Computed properties of SrTi2Si2 (P-3m1)

SrTi2Si2 was derived from SrAl2Si2 (P-3m1) by replacing Al by Ti.

We optimised the atoms and lattice with plane-wave PBE in GPAW, keeping the symmetry. We then ran r2SCAN (VASP) on the result. For comparison we relaxed it with the machine-learned potential PET-OMat-S and optB86b-vdW (VASP).

Computing times, on virtual CPUs of a shared server
Method | k-points | One run
PBE (GPAW) | 10×10×5 | 2.9 min on 2 CPUs
optB86b-vdW (VASP) | 10×10×5 | not given
r2SCAN (VASP) | 10×10×5 | not given
PET-OMat-S | n/a | under 1 s on 1 CPU
One run is the wall time to compute the 5-atom cell from scratch, at fixed geometry with those k-points, plus any analysis of its bands, orbitals and charges, which differs between methods.

The density of states is a broadened average over interpolated bands, and can be 20% or more from the value at the Fermi level itself. Bulk SrTi2Si2 was computed with parallel spins. At its relaxed geometry under PBE, the lower of two antiparallel starts ends within 15 meV per magnetic atom, so the true order is left open.

data_SrTi2Si2
_symmetry_space_group_name_H-M 'P-3m1'
_symmetry_Int_Tables_number 164
_cell_length_a 4.246
_cell_length_b 4.246
_cell_length_c 7.699
_cell_angle_alpha 90
_cell_angle_beta 90
_cell_angle_gamma 120
loop_
_atom_site_label
_atom_site_fract_x
_atom_site_fract_y
_atom_site_fract_z
Ti1 0.6667 0.3333 0.3839
Si1 0.3333 0.6667 0.277
Sr1 0 0 0

At 0 K, PET-OMat-S finds no imaginary vibration in a supercell of 20 atoms.

Property | PBE | PET-OMat-S | r2SCAN | optB86b-vdW
Formation energy (eV/atom) | −0.208 | −0.199 | n/a | −0.205
Spin moment per atom (μB) | 0.38 | n/a | 0.40 | 0.33
Volume per atom (Å³) | 24.04 | 24.03 | n/a | 23.52
Bulk modulus (GPa) | n/a | 57 | n/a | n/a
Density of states at E_F (states/eV per atom) | 0.73 | n/a | 0.33 | 0.85

It has no band gap in PBE, and the states at the Fermi level are mainly Ti d.